Relaxed structures: In2TeSe

A uniaxial stress strained In2TeSe along [100]. Positive strain is tensile. Indices refer to the conventional cell of the ordered crystal (Cm). On the hexagonal axes of the simpler crystal in which Se and Te aren't told apart, [100] is of the type <10-10>. The atoms and the rest of the lattice relaxed, so that the only stress is the imposed one.

In2TeSe (Cm), relaxed in PBE+D3(BJ) (VASP):
{"group": "Cm", "cell": {"a": 21.678, "b": 4.185, "c": 8.871, "beta": 105.08}, "sites": [["In", "2a", 0.1279, 0.5, 0.6612], ["In", "2a", 0.1672, 0.5, 0.9867], ["In", "2a", 0.3005, 0, 0.6712], ["In", "2a", 0.3305, 0, 0.9969], ["In", "2a", 0.4627, 0.5, 0.6661], ["In", "2a", 0.4969, 0.5, 0.9925], ["Se", "2a", 0.0571, 0, 0.5225], ["Se", "2a", 0.291, 0.5, 0.1367], ["Se", "2a", 0.3939, 0, 0.5229], ["Te", "2a", 0.1285, 0, 0.1573], ["Te", "2a", 0.2255, 0.5, 0.4983], ["Te", "2a", 0.4605, 0, 0.1684]]}

In2TeSe (Cm), -0.8% uniaxial strain along [100], relaxed in PBE+D3(BJ) (VASP):
{"group": "Cm", "cell": {"a": 21.505, "b": 4.194, "c": 8.891, "beta": 105.07}, "sites": [["In", "2a", 0.1276, 0.5, 0.6614], ["In", "2a", 0.167, 0.5, 0.986], ["In", "2a", 0.3002, 0, 0.6716], ["In", "2a", 0.3305, 0, 0.9965], ["In", "2a", 0.4624, 0.5, 0.6668], ["In", "2a", 0.4967, 0.5, 0.9924], ["Se", "2a", 0.057, 0, 0.5224], ["Se", "2a", 0.2915, 0.5, 0.1365], ["Se", "2a", 0.3938, 0, 0.5231], ["Te", "2a", 0.1291, 0, 0.1572], ["Te", "2a", 0.2254, 0.5, 0.4981], ["Te", "2a", 0.4611, 0, 0.1687]]}

In2TeSe (Cm), -1.6% uniaxial strain along [100], relaxed in PBE+D3(BJ) (VASP):
{"group": "Cm", "cell": {"a": 21.332, "b": 4.204, "c": 8.91, "beta": 105.08}, "sites": [["In", "2a", 0.1272, 0.5, 0.6616], ["In", "2a", 0.1668, 0.5, 0.9854], ["In", "2a", 0.2998, 0, 0.6719], ["In", "2a", 0.3304, 0, 0.9961], ["In", "2a", 0.4621, 0.5, 0.6675], ["In", "2a", 0.4966, 0.5, 0.9923], ["Se", "2a", 0.0568, 0, 0.5222], ["Se", "2a", 0.292, 0.5, 0.1363], ["Se", "2a", 0.3938, 0, 0.5233], ["Te", "2a", 0.1298, 0, 0.1572], ["Te", "2a", 0.2253, 0.5, 0.498], ["Te", "2a", 0.4617, 0, 0.169]]}

In2TeSe (Cm), -2.4% uniaxial strain along [100], relaxed in PBE+D3(BJ) (VASP):
{"group": "Cm", "cell": {"a": 21.158, "b": 4.215, "c": 8.929, "beta": 105.09}, "sites": [["In", "2a", 0.1269, 0.5, 0.6617], ["In", "2a", 0.1666, 0.5, 0.9848], ["In", "2a", 0.2994, 0, 0.6722], ["In", "2a", 0.3303, 0, 0.9956], ["In", "2a", 0.4619, 0.5, 0.6682], ["In", "2a", 0.4965, 0.5, 0.9923], ["Se", "2a", 0.0566, 0, 0.5221], ["Se", "2a", 0.2925, 0.5, 0.1361], ["Se", "2a", 0.3938, 0, 0.5236], ["Te", "2a", 0.1305, 0, 0.1571], ["Te", "2a", 0.2252, 0.5, 0.4978], ["Te", "2a", 0.4623, 0, 0.1693]]}

In2TeSe (Cm), -2.4% uniaxial strain along [100], other dimensions held, relaxed in PBE+D3(BJ) (VASP):
{"group": "Cm", "cell": {"a": 21.158, "b": 4.185, "c": 8.857, "beta": 104.73}, "sites": [["In", "2a", 0.1273, 0.5, 0.6614], ["In", "2a", 0.1667, 0.5, 0.9858], ["In", "2a", 0.2997, 0, 0.6723], ["In", "2a", 0.3305, 0, 0.997], ["In", "2a", 0.4619, 0.5, 0.6663], ["In", "2a", 0.4964, 0.5, 0.9918], ["Se", "2a", 0.0571, 0, 0.5199], ["Se", "2a", 0.292, 0.5, 0.139], ["Se", "2a", 0.3937, 0, 0.5206], ["Te", "2a", 0.1295, 0, 0.1593], ["Te", "2a", 0.2257, 0.5, 0.4962], ["Te", "2a", 0.4618, 0, 0.1711]]}
